Relaxed structures: IrAsTe

Films of IrAsTe were cut with (001), (010), (100) or (110) faces. Each has the bulk's composition, and bare surfaces. Indices refer to the conventional cell of the ordered crystal (P21/c). The in-plane lattice was held at the bulk's, and all atoms relaxed.

The (010) surface of IrAsTe (P21/c), 12.3 Å film, relaxed in r2SCAN:
24
Lattice="6.4186 -0.0242 0 -1.5741 6.2363 0 0 0 23.8763" pbc="T T F"
Te 0.444 2.154 6.402
As 2.636 5.463 6.552
Ir 0.497 4.715 7.356
Ir 4.456 1.433 7.48
Te 4.407 4.06 7.946
As 2.121 0.84 8.085
As 5.338 0.795 9.57
Te 1.215 4.053 9.643
Ir 1.196 1.465 10.31
Ir 3.629 4.749 10.454
Te 3.624 2.155 11.151
As -0.496 5.393 11.201
Te 0.414 2.167 12.725
As 2.714 5.381 12.675
Ir 0.419 4.762 13.422
Ir 4.406 1.453 13.566
Te 4.424 4.04 14.233
As 2.129 0.807 14.306
As 5.33 0.827 15.791
Te 1.197 4.073 15.93
Ir 1.246 1.445 16.397
Ir 3.707 4.703 16.52
As -0.573 5.475 17.324
Te 3.654 2.142 17.474

The (010) surface of IrAsTe (P21/c), 12.3 Å film, relaxed in PBEsol:
24
Lattice="6.3727 -0.0004 0 -1.5399 6.2021 0 0 0 23.8763" pbc="T T F"
Te 0.428 2.166 6.427
As 2.622 5.464 6.569
Ir 0.502 4.693 7.368
Ir 4.432 1.456 7.492
Te 4.39 4.057 7.966
As 2.111 0.845 8.103
As 5.319 0.798 9.567
Te 1.23 4.025 9.647
Ir 1.202 1.457 10.321
Ir 3.625 4.73 10.463
Te 3.61 2.156 11.158
As -0.473 5.362 11.215
Te 0.424 2.156 12.719
As 2.714 5.362 12.661
Ir 0.438 4.73 13.413
Ir 4.388 1.457 13.556
Te 4.416 4.025 14.229
As 2.133 0.798 14.309
As 5.297 0.845 15.774
Te 1.204 4.057 15.91
Ir 1.246 1.457 16.384
Ir 3.689 4.693 16.509
As -0.565 5.465 17.308
Te 3.614 2.166 17.449

The (100) surface of IrAsTe (P21/c), 12.4 Å film, relaxed in r2SCAN:
24
Lattice="6.2017 0 0 0 6.4186 0 0 0 23.5312" pbc="T T F"
Te 3.862 1.75 6.487
Te 5.441 4.959 6.487
Ir 0.026 2.603 7.323
Ir 3.075 5.812 7.323
As 0.809 0.29 7.765
As 2.292 3.5 7.765
As 5.361 2.557 9.513
As 3.941 5.766 9.513
Ir 6.122 0.307 10.123
Ir 3.181 3.517 10.123
Te 2.332 1.09 10.812
Te 0.769 4.299 10.812
Te 5.433 0.353 12.719
Te 3.869 3.562 12.719
Ir 3.021 1.135 13.408
Ir 0.08 4.344 13.408
As 0.84 2.095 14.018
As 2.261 5.304 14.018
As 3.91 1.152 15.766
As 5.393 4.362 15.766
Ir 6.176 2.049 16.208
Ir 3.127 5.258 16.208
Te 2.34 2.902 17.045
Te 0.761 6.111 17.045

The (100) surface of IrAsTe (P21/c), 12.4 Å film, relaxed in PBEsol:
24
Lattice="6.1704 0 0 0 6.3727 0 0 0 23.5312" pbc="T T F"
Te 3.854 1.713 6.521
Te 5.401 4.899 6.521
Ir 0.027 2.567 7.349
Ir 3.058 5.753 7.349
As 0.815 0.275 7.782
As 2.271 3.461 7.782
As 5.321 2.537 9.528
As 3.935 5.723 9.528
Ir 6.094 0.307 10.135
Ir 3.161 3.494 10.135
Te 2.32 1.084 10.822
Te 0.765 4.271 10.822
Te 5.406 0.348 12.709
Te 3.85 3.534 12.709
Ir 3.009 1.125 13.396
Ir 0.076 4.311 13.396
As 0.85 2.082 14.003
As 2.235 5.268 14.003
As 3.9 1.157 15.749
As 5.356 4.344 15.749
Ir 6.143 2.052 16.182
Ir 3.112 5.238 16.182
Te 2.316 2.906 17.01
Te 0.769 6.092 17.01

The (110) surface of IrAsTe (P21/c), 13.1 Å film, relaxed in r2SCAN:
36
Lattice="6.4186 -0.0171 0 -1.5741 8.795 0 0 0 25.8895" pbc="T T F"
Te 0.356 2.579 6.551
Te 1.153 6.69 7.137
Ir 3.474 7.836 7.639
As 0.855 0.007 7.698
Ir 4.501 3.096 7.74
As 2.135 3.351 8.46
As 4.15 0.956 8.579
Ir 1.96 1.081 9.61
As 5.352 4.351 9.559
Ir 1.189 5.368 9.617
Te 3.607 6.382 9.718
Te 5.947 1.162 10.644
Te 0.397 7.532 10.873
Te 2.769 2.302 11.751
Ir 5.202 3.375 11.843
As 1.076 4.363 11.901
Ir 4.389 7.625 11.952
As 2.107 7.717 12.921
As 4.277 5.383 12.969
Ir 1.995 5.475 13.937
Ir 2.755 0.93 14.047
As -1.111 8.754 13.989
Te 5.188 2.003 14.139
Te -0.432 5.585 15.017
Te 2.01 3.143 15.246
Te 2.777 6.719 16.171
Ir -0.421 3.242 16.28
Ir -1.224 7.749 16.273
As 1.032 8.749 16.33
As 3.808 3.349 17.311
As 5.822 0.954 17.429
Ir 3.456 1.209 18.149
As 0.684 4.316 18.191
Ir 2.91 5.264 18.25
Te 5.231 6.41 18.752
Te 1.183 1.743 19.339

The (110) surface of IrAsTe (P21/c), 13.1 Å film, relaxed in PBEsol:
36
Lattice="6.3727 -0.0003 0 -1.5399 8.7487 0 0 0 25.8895" pbc="T T F"
Te 0.366 2.561 6.582
Te 1.183 6.631 7.187
Ir 3.494 7.781 7.654
As -0.673 8.744 7.725
Ir 4.494 3.092 7.76
As 2.149 3.346 8.48
As 4.133 0.95 8.581
Ir 1.961 1.076 9.624
As 5.348 4.33 9.576
Ir 1.208 5.349 9.632
Te 3.611 6.359 9.745
Te 5.916 1.168 10.653
Te 0.42 7.5 10.878
Te 2.762 2.291 11.756
Ir 5.175 3.369 11.852
As 1.073 4.354 11.911
Ir 4.385 7.603 11.956
As 2.121 7.69 12.93
As 4.251 5.364 12.959
Ir 1.987 5.451 13.934
Ir 2.737 0.936 14.037
As -1.074 8.7 13.978
Te 5.15 2.014 14.133
Te -0.42 5.554 15.012
Te 1.996 3.137 15.237
Te 2.761 6.695 16.144
Ir -0.421 3.23 16.265
Ir -1.208 7.705 16.258
As 1.024 8.724 16.314
As 3.779 3.355 17.308
As 5.763 0.959 17.41
Ir 3.418 1.214 18.129
As 0.673 4.311 18.164
Ir 2.878 5.273 18.235
Te 5.189 6.423 18.702
Te 1.173 1.744 19.307
